Relaxed structures from a DFT study of interstitial Au in Si3N4 (P31c)

They can include metastable forms and reference structures, such as a clean host or a free molecule. Learned potentials proposed many of the starting structures, and made any amorphous part.

A periodic cell (AuN48Si36, charge +3), relaxed in HSE06:
85
Lattice="3.8763 -6.7139 5.6197 -7.7525 0 5.6197 -3.8763 -6.7139 -5.6197" pbc="T T T"
N -3.863 -6.723 -3.975
N -2.701 -8.894 -2.573
N -6.336 -6.696 -2.594
N -2.618 -4.625 -2.577
N -1.662 -11.133 -1.271
N -5.056 -9.338 -1.275
N -5.576 -4.401 -1.278
N -1.138 -2.665 -1.258
Si -3.584 -8.442 -1.154
N -1.04 -6.409 -1.238
N -8.749 -6.325 -1.202
Si -5.505 -6.13 -1.2
N -3.901 -6.732 -1.147
Si -2.58 -5.606 -1.131
Si -1.384 -9.993 -0.004
Si -6.166 -9.674 -0.014
Si -8.04 -7.475 0.028
Si -0.242 -7.282 0.042
Si -5.197 -3.267 -0.004
Si -2.3 -2.904 0.028
N -2.648 -8.839 0.228
N -6.46 -6.63 0.242
N -2.685 -4.585 0.232
Au -8.086 -4.995 0.341
N -1.131 -10.821 1.518
N -5.605 -9.01 1.503
N -1.049 -7.03 1.549
N -5.05 -4.118 1.521
N -1.663 -2.325 1.539
Si -2.578 -7.84 1.646
N -8.768 -7.172 1.595
N -3.905 -6.721 1.644
Si -1.626 -0.598 1.642
Si 0.312 -11.748 1.688
Si -10.349 -7.899 1.674
Si -5.52 -7.288 1.67
Si -3.564 -5.024 1.658
N -7.783 -4.514 2.367
N -3.876 -11.17 2.491
N -0.009 -4.504 2.522
Si -4.068 -12.848 2.755
Si -2.291 -10.526 2.795
Si -5.23 -10.127 2.788
Si -0.241 -6.184 2.831
Si 1.559 -3.864 2.823
Si -6.145 -3.82 2.805
Si -1.349 -3.46 2.816
Si -9.158 -3.411 2.837
Si -7.995 -6.286 2.88
N -6.513 -11.298 3.018
N -2.669 -8.855 3.025
N -6.349 -6.718 3.048
N 1.41 -6.704 3.043
N -2.638 -4.611 3.039
N -6.557 -2.156 3.027
N -5.032 -9.319 4.333
N -5.65 -4.438 4.341
Si -6.52 -12.292 4.39
Si -3.543 -8.405 4.447
N -1.04 -6.437 4.359
N -3.885 -6.719 4.461
Si -5.516 -6.169 4.47
Si 2.217 -6.148 4.465
Si -2.559 -5.613 4.453
Si -7.44 -1.722 4.456
N -3.878 -2.35 5.245
N -7.78 -8.97 5.305
N 0.018 -8.956 5.32
Si -6.189 -9.488 5.606
Si -0.226 -7.276 5.632
Si -5.259 -3.342 5.624
N -2.628 -8.849 5.84
N -6.335 -6.795 5.843
N -6.466 -2.1 5.818
N -6.372 -11.276 5.863
N 1.418 -6.747 5.855
N -2.656 -4.62 5.853
N -5.569 -9.026 7.165
N -1.036 -7.033 7.181
N -5.055 -4.129 7.151
Si -2.571 -7.847 7.258
Si -5.511 -7.285 7.289
N -3.88 -6.727 7.286
Si -3.576 -5.031 7.25
N -3.886 -6.725 10.087

A periodic cell (AuN48Si36, charge +3), relaxed in DD-RSH-CAM:
85
Lattice="3.8763 -6.7139 5.6197 -7.7525 0 5.6197 -3.8763 -6.7139 -5.6197" pbc="T T T"
N -3.864 -6.72 -3.977
N -2.715 -8.896 -2.582
N -6.331 -6.683 -2.599
N -2.615 -4.631 -2.58
N -1.664 -11.13 -1.268
N -5.057 -9.341 -1.271
N -5.57 -4.395 -1.278
N -1.142 -2.667 -1.259
Si -3.586 -8.442 -1.158
N -3.902 -6.732 -1.151
N -1.038 -6.416 -1.236
N -8.744 -6.32 -1.188
Si -5.505 -6.123 -1.202
Si -2.578 -5.608 -1.134
Si -1.38 -9.99 -0.001
Si -6.167 -9.673 -0.009
Si -8.043 -7.48 0.034
Si -0.24 -7.285 0.048
Si -5.197 -3.265 0
Si -2.301 -2.905 0.032
N -2.639 -8.83 0.218
N -6.468 -6.626 0.237
N -2.694 -4.585 0.225
Au -8.097 -5.004 0.347
N -1.133 -10.823 1.518
N -5.601 -9.01 1.505
N -5.051 -4.12 1.523
N -1.665 -2.327 1.543
Si -2.575 -7.839 1.64
N -8.772 -7.173 1.599
N -1.046 -7.028 1.553
N -3.907 -6.723 1.639
Si -1.626 -0.599 1.639
Si 0.313 -11.746 1.687
Si -10.352 -7.899 1.669
Si -5.523 -7.287 1.666
Si -3.563 -5.027 1.655
N -7.789 -4.52 2.37
N -3.876 -11.17 2.515
N -0.01 -4.504 2.536
Si -4.07 -12.847 2.764
Si -2.291 -10.525 2.799
Si -5.23 -10.126 2.794
Si -0.238 -6.183 2.835
Si 1.556 -3.865 2.826
Si -6.15 -3.82 2.801
Si -1.348 -3.462 2.82
Si -9.159 -3.415 2.838
Si -7.996 -6.29 2.885
N -6.506 -11.306 3.013
N -2.682 -8.855 3.016
N -6.346 -6.709 3.042
N 1.415 -6.693 3.037
N -2.631 -4.621 3.033
N -6.57 -2.159 3.017
N -5.035 -9.315 4.335
N -5.648 -4.433 4.337
Si -6.515 -12.297 4.386
Si -3.545 -8.403 4.442
N -1.037 -6.44 4.362
N -3.886 -6.717 4.455
Si -5.516 -6.165 4.467
Si 2.219 -6.145 4.462
Si -2.557 -5.616 4.452
Si -7.443 -1.723 4.451
N -7.775 -8.971 5.321
N 0.018 -8.957 5.337
N -3.876 -2.352 5.261
Si -6.185 -9.488 5.612
Si -0.224 -7.278 5.636
Si -5.26 -3.339 5.625
N -2.622 -8.841 5.831
N -6.329 -6.806 5.835
N 1.422 -6.755 5.848
N -2.667 -4.618 5.847
N -6.461 -2.091 5.809
N -6.362 -11.278 5.859
N -5.565 -9.025 7.169
N -1.034 -7.029 7.185
Si -3.578 -5.031 7.249
N -5.058 -4.128 7.152
Si -2.568 -7.847 7.253
Si -5.509 -7.284 7.286
N -3.878 -6.727 7.28
N -3.886 -6.724 10.083

A periodic cell (AuN48Si36, charge +1), relaxed in DD-RSH-CAM:
85
Lattice="3.8763 -6.7139 5.6197 -7.7525 0 5.6197 -3.8763 -6.7139 -5.6197" pbc="T T T"
N -3.898 -6.705 -3.989
N -2.73 -8.865 -2.62
N -6.34 -6.684 -2.604
N -2.625 -4.608 -2.611
N -1.724 -11.119 -1.27
N -5.057 -9.335 -1.275
N -8.788 -6.41 -1.276
N -1.039 -6.384 -1.271
N -5.569 -4.396 -1.278
N -1.18 -2.61 -1.276
Si -3.592 -8.412 -1.175
N -3.89 -6.713 -1.176
Si -5.518 -6.129 -1.183
Si -2.584 -5.58 -1.174
Si -1.39 -10.001 0.013
Si -6.199 -9.604 -0.006
Si -7.983 -7.264 -0.007
Si -0.238 -7.232 0.012
Si -5.233 -3.272 0.002
Si -2.322 -2.879 0.003
N -2.635 -8.815 0.198
N -6.339 -6.748 0.199
N -2.698 -4.565 0.205
N -1.166 -10.795 1.534
N -5.588 -9.023 1.547
N -8.792 -7.026 1.545
N -1.036 -7.028 1.534
N -5.055 -4.096 1.531
N -1.697 -2.314 1.532
Si 0.3 -11.723 1.634
Si -10.355 -7.833 1.62
Si -2.573 -7.834 1.633
Si -5.507 -7.266 1.621
N -3.883 -6.709 1.63
Si -3.577 -5.004 1.634
Si -1.65 -0.581 1.633
N -3.866 -11.198 2.499
N -0.035 -4.488 2.5
N -7.769 -4.448 2.5
Si -4.108 -12.879 2.808
Si -2.307 -10.539 2.818
Si -5.194 -10.172 2.811
Si -0.245 -6.168 2.819
Si -7.995 -6.112 2.811
Si 1.518 -3.853 2.812
Si -6.192 -3.815 2.808
Si -9.118 -3.426 2.818
Si -1.371 -3.44 2.809
N -6.482 -11.345 3
Au -7.766 -8.951 3.044
N -2.702 -8.856 3.008
N 1.409 -6.668 3.009
N -6.336 -6.64 3.002
N -2.642 -4.604 3.017
N -6.565 -2.133 3.018
N -5.034 -9.346 4.349
N -1.047 -6.415 4.343
N -5.58 -4.391 4.344
Si -6.443 -12.318 4.445
Si -3.564 -8.41 4.447
N -3.891 -6.713 4.444
Si -5.511 -6.121 4.447
Si 2.229 -6.145 4.446
Si -2.573 -5.593 4.438
Si -7.457 -1.699 4.437
N -0.015 -8.95 5.319
N -7.767 -8.949 5.283
N -3.891 -2.236 5.328
Si -6.168 -9.614 5.632
Si -0.241 -7.27 5.622
Si -5.241 -3.267 5.612
N -6.573 -11.285 5.818
N -2.628 -8.818 5.826
N 1.407 -6.752 5.825
N -6.341 -6.748 5.819
N -2.698 -4.572 5.819
N -6.51 -2.101 5.819
N -5.592 -9.024 7.153
N -1.043 -7.012 7.152
Si -3.564 -5.036 7.24
N -5.043 -4.085 7.166
Si -2.568 -7.837 7.254
Si -5.521 -7.29 7.254
N -3.891 -6.721 7.25
N -3.89 -6.711 10.064

A periodic cell (AuN48Si36, net moment 1 μB), relaxed in DD-RSH-CAM:
85
Lattice="3.8763 -6.7139 5.6197 -7.7525 0 5.6197 -3.8763 -6.7139 -5.6197" pbc="T T T"
N -3.899 -6.71 -3.991
N -2.762 -8.856 -2.638
N -6.341 -6.681 -2.607
N -2.624 -4.609 -2.609
N -1.708 -11.123 -1.265
N -5.054 -9.331 -1.279
N -8.78 -6.428 -1.28
N -1.027 -6.393 -1.265
N -5.565 -4.401 -1.276
N -1.164 -2.621 -1.276
Si -3.586 -8.414 -1.177
N -3.884 -6.712 -1.175
Si -5.514 -6.135 -1.184
Si -2.57 -5.587 -1.175
Si -1.37 -10.004 0.025
Si -6.177 -9.601 0.006
Si -7.984 -7.264 0.006
Si -0.229 -7.244 0.026
Si -5.219 -3.277 -0.003
Si -2.311 -2.883 -0.002
N -2.616 -8.811 0.192
N -6.332 -6.752 0.198
N -2.688 -4.566 0.202
N -1.178 -10.829 1.54
N -5.455 -9.024 1.493
N -1.038 -6.999 1.54
N -8.843 -6.928 1.495
N -5.036 -4.093 1.527
N -1.696 -2.316 1.528
Si 0.306 -11.732 1.632
Si -10.341 -7.823 1.613
Si -2.562 -7.833 1.632
Si -5.482 -7.279 1.613
N -3.863 -6.702 1.628
Si -3.56 -5.004 1.635
Si -1.645 -0.582 1.635
N -3.874 -11.194 2.517
N -7.755 -4.472 2.517
N -0.006 -4.481 2.517
Si -4.113 -12.874 2.808
Si -2.312 -10.547 2.818
Si -5.224 -10.16 2.807
Si -7.976 -6.158 2.808
Si -0.227 -6.157 2.818
Si -6.18 -3.84 2.808
Si 1.565 -3.831 2.807
Si -9.098 -3.444 2.818
Si -1.342 -3.435 2.808
N -6.459 -11.395 2.982
Au -7.754 -8.955 3.039
N -2.681 -8.857 3.011
N 1.421 -6.683 3.011
N -6.289 -6.613 2.982
N -2.617 -4.602 3.013
N -6.554 -2.152 3.013
N -1.03 -6.413 4.343
N -5.554 -4.391 4.34
Si -6.431 -12.329 4.443
N -5.025 -9.347 4.354
Si -3.555 -8.415 4.445
N -3.872 -6.714 4.445
Si -5.495 -6.121 4.443
Si 2.241 -6.148 4.445
Si -2.557 -5.591 4.436
Si -7.441 -1.71 4.436
N -0.002 -8.954 5.308
N -7.755 -8.954 5.445
N -3.878 -2.24 5.357
Si -6.161 -9.613 5.645
Si -0.23 -7.275 5.617
Si -5.228 -3.283 5.626
N -6.573 -11.289 5.812
N -2.613 -8.824 5.822
N -6.324 -6.762 5.812
N 1.415 -6.76 5.822
N -2.683 -4.574 5.818
N -6.498 -2.11 5.819
N -1.028 -7.026 7.148
N -5.089 -4.197 7.113
N -5.544 -9.034 7.16
N -3.874 -6.737 7.248
Si -3.565 -5.046 7.233
Si -2.555 -7.849 7.255
Si -5.504 -7.298 7.252
N -3.88 -6.724 10.065

A periodic cell (AuN48Si36, charge -1), relaxed in DD-RSH-CAM:
85
Lattice="3.8763 -6.7139 5.6197 -7.7525 0 5.6197 -3.8763 -6.7139 -5.6197" pbc="T T T"
N -3.913 -6.709 -3.994
N -2.813 -8.836 -2.65
N -6.357 -6.665 -2.612
N -2.637 -4.609 -2.609
N -1.699 -11.122 -1.253
N -5.061 -9.322 -1.281
N -8.783 -6.44 -1.281
N -1.031 -6.402 -1.251
N -5.578 -4.397 -1.277
N -1.161 -2.635 -1.278
Si -3.594 -8.405 -1.175
N -3.895 -6.701 -1.171
Si -5.527 -6.129 -1.185
Si -2.567 -5.588 -1.176
Si -1.359 -10 0.039
Si -6.172 -9.595 0.013
Si -7.993 -7.264 0.013
Si -0.229 -7.256 0.041
Si -5.219 -3.277 -0.006
Si -2.31 -2.882 -0.007
N -2.607 -8.799 0.186
N -6.338 -6.748 0.198
N -2.688 -4.561 0.199
N -5.372 -9.012 1.448
N -1.209 -10.855 1.548
N -1.047 -6.961 1.548
N -8.891 -6.865 1.454
N -5.03 -4.09 1.523
N -1.701 -2.313 1.524
Si 0.293 -11.733 1.63
Si -10.345 -7.812 1.608
Si -2.558 -7.823 1.631
Si -5.47 -7.281 1.607
N -3.854 -6.69 1.625
Si -3.55 -4.997 1.637
Si -1.656 -0.577 1.637
N -3.914 -11.17 2.536
N -7.754 -4.516 2.535
N 0.032 -4.459 2.535
Si -4.137 -12.852 2.806
Si -2.342 -10.546 2.817
Si -5.303 -10.124 2.811
Si -7.968 -6.238 2.814
Si -0.211 -6.134 2.816
Si -6.185 -3.868 2.806
Si 1.63 -3.784 2.811
Si -9.084 -3.472 2.817
Si -1.313 -3.425 2.806
N -6.449 -11.455 2.969
Au -7.751 -8.957 2.969
N -2.674 -8.847 3.012
N 1.427 -6.693 3.011
N -6.246 -6.575 2.968
N -2.595 -4.596 3.008
N -6.56 -2.173 3.009
N -1.02 -6.405 4.341
N -5.542 -4.387 4.34
Si -6.434 -12.341 4.446
N -5.031 -9.339 4.367
Si -3.559 -8.416 4.444
N -3.857 -6.71 4.449
Si -5.482 -6.117 4.445
Si 2.241 -6.145 4.445
Si -2.545 -5.583 4.434
Si -7.439 -1.724 4.435
N -0.002 -8.955 5.298
N -3.877 -2.24 5.356
N -7.755 -8.954 5.597
Si -0.231 -7.276 5.613
Si -5.223 -3.29 5.633
Si -6.171 -9.606 5.66
N -6.588 -11.288 5.806
N -2.609 -8.825 5.819
N -6.317 -6.775 5.805
N 1.411 -6.763 5.819
N -2.677 -4.572 5.818
N -6.499 -2.116 5.819
N -1.028 -7.032 7.144
N -5.12 -4.273 7.07
N -5.507 -9.048 7.169
Si -5.498 -7.309 7.249
N -3.869 -6.751 7.244
Si -3.572 -5.056 7.228
Si -2.554 -7.861 7.256
N -3.884 -6.738 10.069

A periodic cell (AuN48Si36, charge -2, net moment 1 μB), relaxed in DD-RSH-CAM:
85
Lattice="3.8763 -6.7139 5.6197 -7.7525 0 5.6197 -3.8763 -6.7139 -5.6197" pbc="T T T"
N -3.9 -6.703 -3.994
N -2.979 -8.803 -2.612
N -6.368 -6.63 -2.618
N -2.631 -4.609 -2.613
N -5.1 -9.322 -1.256
N -8.777 -6.457 -1.258
N -1.033 -6.412 -1.273
N -5.584 -4.375 -1.28
N -1.156 -2.639 -1.278
N -1.715 -11.125 -1.246
Si -5.545 -6.102 -1.186
Si -2.574 -5.588 -1.179
Si -3.658 -8.385 -1.125
N -3.919 -6.671 -1.134
Si -1.376 -10 0.028
Si -6.179 -9.606 0.039
Si -7.987 -7.276 0.028
Si -0.236 -7.265 0.029
Si -5.206 -3.269 -0.01
Si -2.3 -2.872 0
N -2.61 -8.781 0.194
N -6.348 -6.72 0.202
N -2.672 -4.554 0.195
N -5.321 -8.971 1.414
N -1.036 -6.955 1.543
N -8.862 -6.882 1.488
N -5.015 -4.08 1.524
N -1.706 -2.299 1.528
Si 0.29 -11.732 1.622
N -1.209 -10.837 1.55
Si -2.554 -7.81 1.64
Si -5.46 -7.263 1.595
N -3.846 -6.665 1.643
Si -3.526 -4.979 1.644
Si -1.647 -0.561 1.644
Si -10.323 -7.849 1.657
N -7.747 -4.483 2.525
N 0.076 -4.436 2.525
N -3.949 -11.13 2.552
Si -4.168 -12.813 2.813
Si -2.367 -10.532 2.813
Si -5.416 -10.083 2.828
Au -7.779 -9.119 2.847
Si -7.968 -6.18 2.805
Si -0.189 -6.102 2.805
Si -6.169 -3.85 2.808
Si 1.715 -3.689 2.781
Si -9.096 -3.455 2.813
Si -1.257 -3.396 2.813
N -6.412 -11.584 2.946
N -2.659 -8.828 3.021
N 1.43 -6.709 3.01
N -6.277 -6.616 2.976
N -2.559 -4.583 3.002
N -6.538 -2.167 3.025
N -1.005 -6.399 4.332
N -5.542 -4.396 4.325
N -5 -9.341 4.398
N -3.85 -6.704 4.444
Si -5.482 -6.124 4.446
Si 2.237 -6.137 4.438
Si -2.53 -5.574 4.424
Si -6.436 -12.374 4.453
Si -3.548 -8.414 4.454
Si -7.432 -1.731 4.453
N 0.01 -8.949 5.292
N -3.885 -2.256 5.384
N -7.769 -8.957 5.527
Si -6.178 -9.603 5.64
Si -0.222 -7.268 5.612
Si -5.225 -3.326 5.667
N -6.588 -11.29 5.798
N -2.588 -8.823 5.825
N -6.326 -6.802 5.788
N 1.417 -6.759 5.819
N -2.651 -4.588 5.821
N -6.499 -2.136 5.84
N -5.148 -4.448 6.994
N -1.016 -7.033 7.145
N -5.546 -9.049 7.169
Si -5.5 -7.307 7.241
N -3.861 -6.802 7.236
Si -3.569 -5.105 7.209
Si -2.533 -7.87 7.264
N -3.894 -6.757 10.082

A periodic cell (AuN48Si36, charge -3), relaxed in DD-RSH-CAM:
85
Lattice="3.8763 -6.7139 5.6197 -7.7525 0 5.6197 -3.8763 -6.7139 -5.6197" pbc="T T T"
N -4.156 -6.782 -4.103
Si -2.788 -7.809 -3.934
Si -3.334 -5.243 -3.928
N -3.008 -8.956 -2.671
N -6.399 -6.712 -2.613
N -2.749 -4.386 -2.483
N -1.7 -11.126 -1.28
N -5.08 -9.355 -1.255
N -3.814 -6.718 -1.262
Si -5.438 -6.163 -1.269
N -5.589 -4.431 -1.299
N -1.156 -2.599 -1.26
Si -3.612 -8.434 -1.162
N -8.764 -6.398 -1.225
N -0.936 -6.32 -1.242
Si -2.481 -5.593 -1.247
Si -6.206 -9.573 0.019
Si -0.216 -7.23 -0.02
Si -5.244 -3.32 -0.02
Si -2.349 -2.925 -0.036
Si -1.313 -10.04 0.051
N -6.117 -6.859 0.087
N -2.602 -8.843 0.178
Si -7.842 -7.146 0.17
N -2.691 -4.598 0.188
N -1.137 -10.877 1.538
N -5.437 -9.035 1.501
N -1.01 -7.044 1.537
N -5.046 -4.111 1.518
N -1.812 -2.357 1.518
Si -2.53 -7.862 1.612
Si -5.435 -7.273 1.606
N -3.804 -6.72 1.618
Si -3.547 -5.013 1.617
Si -1.813 -0.622 1.591
N -9.72 -6.396 1.971
N -3.882 -11.207 2.515
Si -8.068 -6.316 2.503
N -7.802 -4.499 2.465
N -0.022 -4.528 2.514
Si -4.143 -12.882 2.848
Si -2.28 -10.576 2.767
Si -5.215 -10.16 2.801
Au -7.98 -8.775 2.779
Si -0.236 -6.193 2.808
Si -6.237 -3.901 2.797
Si 1.552 -3.836 2.797
Si -9.111 -3.44 2.83
Si -1.322 -3.424 2.807
N -6.223 -6.526 2.92
N -6.481 -11.362 2.984
N -2.686 -8.878 2.999
N 1.419 -6.695 3.004
N -2.623 -4.597 3.009
N -6.576 -2.178 3.014
N -5.047 -9.337 4.34
N -1.078 -6.437 4.322
Si -3.571 -8.416 4.424
N -3.879 -6.711 4.445
Si 2.231 -6.15 4.445
Si -5.517 -6.098 4.411
Si -2.584 -5.577 4.425
N -5.567 -4.358 4.351
Si -6.421 -12.314 4.46
Si -7.433 -1.701 4.456
N -0.046 -8.979 5.286
N -7.747 -8.944 5.441
N -3.879 -2.188 5.355
Si -0.303 -7.306 5.595
Si -5.226 -3.226 5.643
Si -6.184 -9.606 5.651
N -6.592 -11.265 5.79
N -2.627 -8.836 5.807
N -6.303 -6.767 5.794
N 1.311 -6.769 5.766
N -2.7 -4.566 5.818
N -6.512 -2.082 5.854
N -5.121 -4.247 7.085
N -5.525 -9.019 7.151
Si -5.505 -7.296 7.233
N -1.058 -7.043 7.157
N -3.871 -6.739 7.248
Si -3.58 -5.044 7.232
Si -2.579 -7.878 7.26
N -3.88 -6.713 10.038

A periodic cell (AuN48Si36, charge -4, net moment 1 μB), relaxed in DD-RSH-CAM:
85
Lattice="3.8763 -6.7139 5.6197 -7.7525 0 5.6197 -3.8763 -6.7139 -5.6197" pbc="T T T"
N -4.031 -6.775 -4.172
Si -3.355 -5.182 -3.894
N -2.993 -8.931 -2.71
N -6.356 -6.709 -2.653
N -2.845 -4.22 -2.471
Si -2.485 -5.657 -1.427
N -1.688 -11.119 -1.296
N -5.096 -9.359 -1.276
N -8.772 -6.41 -1.328
N -5.628 -4.441 -1.293
N -1.19 -2.546 -1.28
Si -3.625 -8.429 -1.208
N -3.898 -6.731 -1.213
Si -5.524 -6.19 -1.211
N -0.86 -6.251 -1.103
Si -2.355 -2.956 -0.058
Si -1.324 -10.033 0.033
Si -6.24 -9.564 -0.009
Si -0.178 -7.241 0.041
Si -5.239 -3.329 -0.025
N -6.306 -6.837 0.145
N -2.717 -4.625 0.131
N -2.606 -8.836 0.153
Si -8.124 -7.222 0.195
N -1.149 -10.879 1.517
N -5.475 -9.036 1.487
N -5.051 -4.122 1.513
N -1.795 -2.363 1.494
Si -2.555 -7.864 1.595
Si -10.269 -7.73 1.614
Si -5.503 -7.269 1.598
N -1.006 -7.08 1.572
N -3.847 -6.735 1.605
Si -3.541 -5.032 1.572
Si -1.699 -0.623 1.565
N -3.879 -11.209 2.466
N -9.81 -6.28 2.475
N -7.81 -4.46 2.542
N -0.015 -4.537 2.512
Si -8.068 -6.229 2.745
Si -4.107 -12.895 2.794
Si -2.283 -10.588 2.762
Si -5.208 -10.163 2.779
Au -7.985 -8.717 2.756
Si -0.224 -6.199 2.816
Si -6.223 -3.888 2.804
Si 1.542 -3.817 2.781
Si -9.147 -3.396 2.843
Si -1.314 -3.425 2.778
N -6.496 -11.326 2.986
N -2.69 -8.888 2.983
N 1.435 -6.7 3
N -6.215 -6.523 2.958
N -2.611 -4.623 2.979
N -6.557 -2.169 3.007
N -5.034 -9.348 4.326
N -1.051 -6.432 4.329
N -5.538 -4.394 4.333
Si -6.407 -12.329 4.441
Si -3.556 -8.429 4.417
N -3.85 -6.726 4.446
Si -5.482 -6.115 4.421
Si 2.255 -6.149 4.436
Si -2.565 -5.58 4.414
Si -7.436 -1.723 4.46
N -0.047 -8.981 5.286
N -3.93 -2.236 5.333
N -7.726 -8.962 5.434
Si -6.156 -9.628 5.648
Si -0.263 -7.309 5.589
Si -5.27 -3.273 5.625
N -6.517 -11.304 5.817
N -2.625 -8.846 5.803
N -6.263 -6.782 5.812
N 1.352 -6.766 5.765
N -2.693 -4.57 5.808
N -6.61 -2.245 5.838
N -5.486 -9.011 7.128
N -1.041 -7.043 7.124
N -5.11 -4.248 7.093
Si -5.469 -7.296 7.241
N -3.842 -6.734 7.244
Si -3.57 -5.036 7.228
Si -2.556 -7.879 7.251
N -3.865 -6.721 10.012

A periodic cell (AuN48Si36, charge -5), relaxed in DD-RSH-CAM:
85
Lattice="3.8763 -6.7139 5.6197 -7.7525 0 5.6197 -3.8763 -6.7139 -5.6197" pbc="T T T"
N -4.043 -6.774 -4.193
Si -3.349 -5.196 -3.893
N -3.029 -8.926 -2.732
N -6.351 -6.708 -2.651
N -2.861 -4.208 -2.48
Si -2.46 -5.66 -1.454
N -1.692 -11.127 -1.294
N -5.104 -9.349 -1.268
N -8.761 -6.398 -1.276
N -5.634 -4.444 -1.287
N -1.233 -2.513 -1.302
Si -3.629 -8.417 -1.219
N -3.881 -6.719 -1.221
Si -5.514 -6.202 -1.203
N -0.842 -6.249 -1.128
Si -2.358 -2.95 -0.061
Si -1.333 -10.034 0.032
Si -6.259 -9.533 0.003
Si -0.171 -7.229 0.023
Si -5.24 -3.331 -0.025
N -2.606 -8.83 0.144
N -6.256 -6.889 0.131
N -2.701 -4.619 0.129
Si -8.18 -7.207 0.363
N -1.166 -10.876 1.513
N -5.462 -9.042 1.499
N -5.042 -4.12 1.511
N -1.807 -2.357 1.494
Si -2.539 -7.866 1.591
Si -10.251 -7.723 1.551
Si -5.475 -7.272 1.588
N -0.989 -7.083 1.57
N -3.817 -6.733 1.607
Si -3.524 -5.028 1.567
Si -1.702 -0.619 1.565
N -3.884 -11.217 2.487
N -9.829 -6.264 2.482
N -0.003 -4.536 2.524
Si -8.059 -6.209 2.613
N -7.808 -4.422 2.552
Si -4.109 -12.904 2.84
Si -2.288 -10.594 2.764
Si -5.22 -10.174 2.783
Au -8.015 -8.733 2.822
Si -0.217 -6.196 2.818
Si -6.213 -3.884 2.807
Si 1.559 -3.796 2.775
Si -9.162 -3.384 2.839
Si -1.291 -3.408 2.78
N -6.19 -6.528 2.94
N -6.501 -11.343 2.991
N -2.685 -8.889 2.983
N 1.439 -6.704 2.996
N -2.596 -4.616 2.973
N -6.549 -2.163 3.005
N -5.031 -9.351 4.327
N -1.049 -6.428 4.333
N -5.498 -4.401 4.311
Si -3.553 -8.428 4.415
N -3.838 -6.726 4.445
Si 2.256 -6.157 4.435
Si -5.473 -6.116 4.401
Si -2.562 -5.567 4.411
Si -6.403 -12.347 4.455
Si -7.451 -1.749 4.456
N -0.054 -8.975 5.296
N -7.726 -8.963 5.445
N -3.96 -2.22 5.396
Si -6.155 -9.63 5.648
Si -0.267 -7.302 5.601
Si -5.295 -3.285 5.625
N -6.526 -11.302 5.818
N -2.624 -8.843 5.803
N -6.253 -6.781 5.797
N 1.345 -6.762 5.766
N -2.689 -4.56 5.806
N -6.7 -2.369 5.812
N -5.488 -9.004 7.12
N -1.037 -7.045 7.144
N -5.124 -4.28 7.082
Si -5.469 -7.29 7.231
N -3.841 -6.734 7.239
Si -3.572 -5.032 7.223
Si -2.555 -7.877 7.254
N -3.865 -6.734 10.009

A periodic cell (AuN48Si36, charge -2, atomic moments summing to 0.5 μB), relaxed in r2SCAN:
85
Lattice="3.8763 -6.7139 5.6197 -7.7525 0 5.6197 -3.8763 -6.7139 -5.6197" pbc="T T T"
N -3.962 -6.681 -3.999
N -2.94 -8.788 -2.669
N -6.363 -6.695 -2.586
N -2.658 -4.591 -2.602
N -5.079 -9.314 -1.265
N -8.787 -6.425 -1.298
N -5.591 -4.395 -1.28
N -1.159 -2.648 -1.292
N -1.719 -11.141 -1.22
Si -3.623 -8.381 -1.163
N -3.904 -6.676 -1.154
N -1.017 -6.372 -1.248
Si -5.537 -6.126 -1.165
Si -2.555 -5.584 -1.179
Si -1.358 -9.988 0.021
Si -6.182 -9.591 0.02
Si -8.016 -7.234 0.041
Si -0.216 -7.228 0.028
Si -5.219 -3.287 -0.004
Si -2.304 -2.894 -0.014
N -2.617 -8.795 0.184
N -6.352 -6.718 0.225
N -2.671 -4.569 0.208
N -9.032 -6.736 1.365
N -5.392 -9.027 1.473
N -5.011 -4.083 1.527
N -1.712 -2.317 1.521
Si 0.295 -11.723 1.626
N -1.187 -10.808 1.551
Si -10.387 -7.78 1.591
Si -2.553 -7.811 1.626
N -1.029 -6.961 1.55
N -3.858 -6.7 1.628
Si -3.54 -5.007 1.647
Si -1.675 -0.585 1.648
Si -5.517 -7.282 1.658
N -3.893 -11.187 2.51
N -7.755 -4.571 2.511
N 0.095 -4.439 2.537
Si -4.125 -12.877 2.802
Si -2.325 -10.532 2.81
Si -5.261 -10.146 2.798
Au -7.888 -8.846 2.838
Si -7.924 -6.374 2.774
Si -0.18 -6.112 2.808
Si -6.188 -3.922 2.809
Si 1.742 -3.687 2.826
Si -9.069 -3.504 2.799
Si -1.265 -3.415 2.804
N -6.479 -11.397 2.982
N -2.665 -8.838 3.015
N 1.436 -6.724 3.031
N -6.132 -6.46 3.018
N -2.57 -4.59 3.01
N -6.55 -2.2 3.013
N -5.035 -9.332 4.344
N -0.995 -6.398 4.337
Si -6.44 -12.332 4.449
Si -3.553 -8.407 4.446
Si -2.512 -5.573 4.437
N -5.524 -4.349 4.361
Si -7.437 -1.736 4.429
N -3.817 -6.7 4.49
Si -5.431 -6.066 4.501
Si 2.239 -6.147 4.46
N -0.003 -8.964 5.273
N -3.885 -2.219 5.361
N -7.749 -8.933 5.525
Si -6.171 -9.597 5.645
Si -0.226 -7.283 5.604
Si -5.232 -3.271 5.656
N -6.596 -11.269 5.796
N -2.62 -8.847 5.824
N -6.299 -6.765 5.824
N 1.402 -6.761 5.834
N -2.633 -4.576 5.831
N -6.534 -2.131 5.831
N -5.111 -4.337 7.028
N -1.024 -7.051 7.141
N -5.504 -9.055 7.16
Si -3.562 -5.069 7.217
Si -2.548 -7.888 7.269
Si -5.487 -7.315 7.266
N -3.849 -6.768 7.268
N -3.882 -6.742 10.069
